Relaxed structures: ScNb2B6

One point defect at a time was put into ScNb2B6: B vacancy; Sc vacancy. The perfect cell has 54 atoms. Its lattice was held, and the atoms relaxed.

ScNb2B6 (P-31m), relaxed in r2SCAN:
{"group": "P-31m", "cell": {"a": 5.373, "c": 3.368}, "sites": [["B", "6k", 0, 0.3336, 0.5005], ["Nb", "2c", "1/3", "2/3", 0], ["Sc", "1a", 0, 0, 0]]}

ScNb2B6 (P-31m), relaxed in PBEsol:
{"group": "P-31m", "cell": {"a": 5.357, "c": 3.329}, "sites": [["B", "6k", 0, 0.3336, 0.5005], ["Nb", "2c", "1/3", "2/3", 0], ["Sc", "1a", 0, 0, 0]]}

ScNb2B6 (P-31m), relaxed in r2SCAN+SOC:
{"group": "P-31m", "cell": {"a": 5.372, "c": 3.369}, "sites": [["B", "6k", 0, 0.3336, 0.5006], ["Nb", "2c", "1/3", "2/3", 0], ["Sc", "1a", 0, 0, 0]]}

A neutral B vacancy in ScNb2B6 (P-31m), 54-atom cell, relaxed in r2SCAN:
53
Lattice="5.3725 0 6.737 -2.6863 4.6527 6.737 -2.6863 -4.6527 6.737" pbc="T T T"
Sc 0.013 0 0.025
Sc 0.014 0 3.349
B -0.896 -1.552 5.049
B -1.79 0 5.039
B 1.794 0 5.019
B -0.896 1.552 5.049
B -1.792 -3.097 5.062
B 0.892 -1.563 5.062
B 3.582 0 5.051
B 0.892 1.563 5.062
B -1.792 3.097 5.062
Nb 2.692 -1.55 6.745
Nb -2.685 -1.544 6.739
Sc 0 0 6.737
Nb -2.685 1.544 6.739
Nb 2.692 1.55 6.745
Nb -0.009 -3.109 6.766
Nb -0.009 3.109 6.766
B -1.809 -3.033 8.421
B 0.894 -1.556 8.422
B -0.903 -1.543 8.421
B -1.789 0 8.422
B 1.793 0 8.419
B 3.586 0 8.419
B -0.903 1.543 8.421
B 0.894 1.556 8.422
B -1.809 3.033 8.421
Nb -0.01 -3.108 10.078
Nb -2.685 -1.544 10.108
Nb 2.695 -1.548 10.092
Sc 0 0 10.097
Nb -2.685 1.544 10.108
Nb 2.695 1.548 10.092
Nb -0.01 3.108 10.078
B 1.792 -3.105 11.791
B -0.9 -1.552 11.793
B 0.89 -1.563 11.771
B -3.582 0 11.831
B -1.795 0 11.806
B 1.79 0 11.784
B -0.9 1.552 11.793
B 0.89 1.563 11.771
B 1.792 3.105 11.791
Sc 0.004 0 13.477
B 1.807 -3.098 15.157
B 0.894 -1.554 15.156
B -0.899 -1.539 15.159
B -1.776 0 15.161
B 1.795 0 15.159
B -0.899 1.539 15.159
B 0.894 1.554 15.156
B 1.807 3.098 15.157
Sc 0.005 0 16.843

A neutral B vacancy in ScNb2B6 (P-31m), 54-atom cell, relaxed in PBEsol:
53
Lattice="5.3569 0 6.6589 -2.6785 4.6392 6.6589 -2.6785 -4.6392 6.6589" pbc="T T T"
Sc 0.01 0 0.021
Sc 0.011 0 3.314
B -1.787 -3.088 5.002
B 0.889 -1.557 5.003
B -0.893 -1.547 4.991
B -1.785 0 4.982
B 1.787 0 4.962
B 3.571 0 4.992
B -0.893 1.547 4.991
B 0.889 1.557 5.003
B -1.787 3.088 5.002
Nb -0.007 -3.099 6.683
Nb -2.677 -1.541 6.66
Nb 2.683 -1.546 6.664
Sc 0 0 6.659
Nb -2.677 1.541 6.66
Nb 2.683 1.546 6.664
Nb -0.007 3.099 6.683
B -1.8 -3.034 8.324
B 0.891 -1.552 8.324
B -0.899 -1.541 8.324
B -1.784 0 8.324
B 1.788 0 8.321
B 3.575 0 8.321
B -0.899 1.541 8.324
B 0.891 1.552 8.324
B -1.8 3.034 8.324
Nb -0.008 -3.097 9.967
Nb -2.677 -1.54 9.991
Nb 2.686 -1.543 9.977
Sc 0 0 9.981
Nb -2.677 1.54 9.991
Nb 2.686 1.543 9.977
Nb -0.008 3.097 9.967
B 0.888 -1.557 11.636
B 1.785 0 11.648
B 0.888 1.557 11.636
B 1.787 -3.096 11.653
B -0.897 -1.547 11.656
B -3.572 0 11.692
B -1.789 0 11.669
B -0.897 1.547 11.656
B 1.787 3.096 11.653
Sc 0.004 0 13.32
B 1.802 -3.09 14.981
B -0.898 -1.535 14.983
B 0.891 -1.549 14.981
B -1.778 0 14.985
B 1.789 0 14.983
B -0.898 1.535 14.983
B 0.891 1.549 14.981
B 1.802 3.09 14.981
Sc 0.004 0 16.647

A neutral B vacancy in ScNb2B6 (P-31m), 54-atom cell, relaxed in r2SCAN+SOC:
53
Lattice="5.3724 0 6.7371 -2.6862 4.6526 6.7371 -2.6862 -4.6526 6.7371" pbc="T T T"
Sc 0.013 0 0.025
Sc 0.014 0 3.349
B -0.895 -1.552 5.049
B -1.79 0 5.039
B 1.794 0 5.019
B -0.895 1.552 5.049
B -1.792 -3.096 5.062
B 0.892 -1.562 5.062
B 3.582 0 5.051
B 0.892 1.562 5.062
B -1.792 3.096 5.062
Nb 2.692 -1.55 6.745
Nb -2.685 -1.544 6.739
Sc 0 0 6.737
Nb -2.685 1.544 6.739
Nb 2.692 1.55 6.745
Nb -0.009 -3.109 6.766
Nb -0.009 3.109 6.766
B -1.809 -3.033 8.422
B 0.893 -1.556 8.422
B -0.903 -1.543 8.421
B -1.789 0 8.422
B 1.793 0 8.419
B 3.586 0 8.419
B -0.903 1.543 8.421
B 0.893 1.556 8.422
B -1.809 3.033 8.422
Nb -0.01 -3.107 10.079
Nb -2.685 -1.544 10.108
Nb 2.694 -1.548 10.092
Sc 0 0 10.097
Nb -2.685 1.544 10.108
Nb 2.694 1.548 10.092
Nb -0.01 3.107 10.079
B 1.792 -3.105 11.791
B -0.9 -1.552 11.793
B 0.89 -1.563 11.772
B -3.582 0 11.831
B -1.794 0 11.806
B 1.79 0 11.785
B -0.9 1.552 11.793
B 0.89 1.563 11.772
B 1.792 3.105 11.791
Sc 0.004 0 13.477
B 1.807 -3.098 15.157
B 0.893 -1.553 15.157
B -0.899 -1.539 15.159
B -1.776 0 15.162
B 1.794 0 15.159
B -0.899 1.539 15.159
B 0.893 1.553 15.157
B 1.807 3.098 15.157
Sc 0.005 0 16.843

A neutral Sc vacancy in ScNb2B6 (P-31m), 54-atom cell, relaxed in r2SCAN:
{"group": "R-3m", "cell": {"a": 9.305, "c": 20.211}, "sites": [["B", "18h", 0.1096, 0.2193, 0.0813], ["B", "18h", 0.1097, 0.2193, 0.9186], ["B", "18h", 0.1097, 0.5548, 0.25], ["B", "18h", 0.1099, 0.555, 0.4169], ["B", "18h", 0.1108, 0.5554, 0.0834], ["B", "18h", 0.111, 0.5555, 0.9164], ["Nb", "18f", 0, 0.3315, 0], ["Nb", "18g", 0, 0.3336, 0.5], ["Sc", "3b", 0, 0, 0.5], ["Sc", "6c", 0, 0, 0.1659], ["Sc", "6c", 0, 0, 0.3331]]}

A neutral Sc vacancy in ScNb2B6 (P-31m), 54-atom cell, relaxed in PBEsol:
{"group": "R-3m", "cell": {"a": 9.278, "c": 19.977}, "sites": [["B", "18h", 0.1097, 0.5548, 0.25], ["B", "18h", 0.1097, 0.2195, 0.0814], ["B", "18h", 0.1098, 0.2195, 0.9186], ["B", "18h", 0.1099, 0.555, 0.4169], ["B", "18h", 0.1109, 0.5554, 0.0835], ["B", "18h", 0.1111, 0.5556, 0.9164], ["Nb", "18f", 0, 0.332, 0], ["Nb", "18g", 0, 0.3337, 0.5], ["Sc", "3b", 0, 0, 0.5], ["Sc", "6c", 0, 0, 0.1659], ["Sc", "6c", 0, 0, 0.3331]]}

A neutral Sc vacancy in ScNb2B6 (P-31m), 54-atom cell, relaxed in r2SCAN+SOC:
{"group": "R-3m", "cell": {"a": 9.305, "c": 20.211}, "sites": [["B", "18h", 0.1096, 0.2193, 0.0813], ["B", "18h", 0.1097, 0.2193, 0.9186], ["B", "18h", 0.1097, 0.5548, 0.25], ["B", "18h", 0.1099, 0.555, 0.4169], ["B", "18h", 0.1108, 0.5554, 0.0834], ["B", "18h", 0.111, 0.5555, 0.9164], ["Nb", "18f", 0, 0.3316, 0], ["Nb", "18g", 0, 0.3336, 0.5], ["Sc", "3b", 0, 0, 0.5], ["Sc", "6c", 0, 0, 0.1659], ["Sc", "6c", 0, 0, 0.3331]]}
